Relaxed structures: Ni3Al2Sb2

Shear strain was applied to Ni3Al2Sb2 between [001] and [010]. The strain is the decrease of the right angle between them, in hundredths of a radian. Indices refer to the conventional cell of the ordered crystal (Cm). Only the atoms relaxed in the strained cells.

Ni3Al2Sb2 (Cm), +1.2% shear strain between [001] and [010], relaxed in PBE (VASP):
7
Lattice="1.5487 -1.9605 5.6665 1.5723 1.9792 5.6665 -5.0966 -0.0306 -0.0006" pbc="T T T"
Ni -0.075 0.003 0.056
Al -3.541 -0.02 1.896
Ni -1.047 -0.008 2.392
Sb -2.165 -0.021 4.976
Al 0.167 0.009 6.558
Ni -0.944 -0.001 8.838
Sb 1.678 0.001 9.281

Ni3Al2Sb2 (Cm), +2.4% shear strain between [001] and [010], relaxed in PBE (VASP):
7
Lattice="1.5369 -1.9511 5.6665 1.5842 1.9886 5.6665 -5.0966 -0.0612 -0.0006" pbc="T T T"
Ni -0.075 0.007 0.056
Al -3.541 -0.039 1.895
Ni -1.047 -0.016 2.392
Sb -2.165 -0.042 4.976
Al 0.167 0.018 6.558
Ni -0.944 -0.002 8.839
Sb 1.678 0.002 9.281

Ni3Al2Sb2 (Cm), +3.6% shear strain between [001] and [010], relaxed in PBE (VASP):
7
Lattice="1.5251 -1.9418 5.6665 1.596 1.9979 5.6665 -5.0966 -0.0918 -0.0006" pbc="T T T"
Ni -0.075 0.01 0.056
Al -3.542 -0.059 1.894
Ni -1.047 -0.024 2.391
Sb -2.164 -0.062 4.976
Al 0.168 0.028 6.558
Ni -0.944 -0.003 8.84
Sb 1.678 0.003 9.282
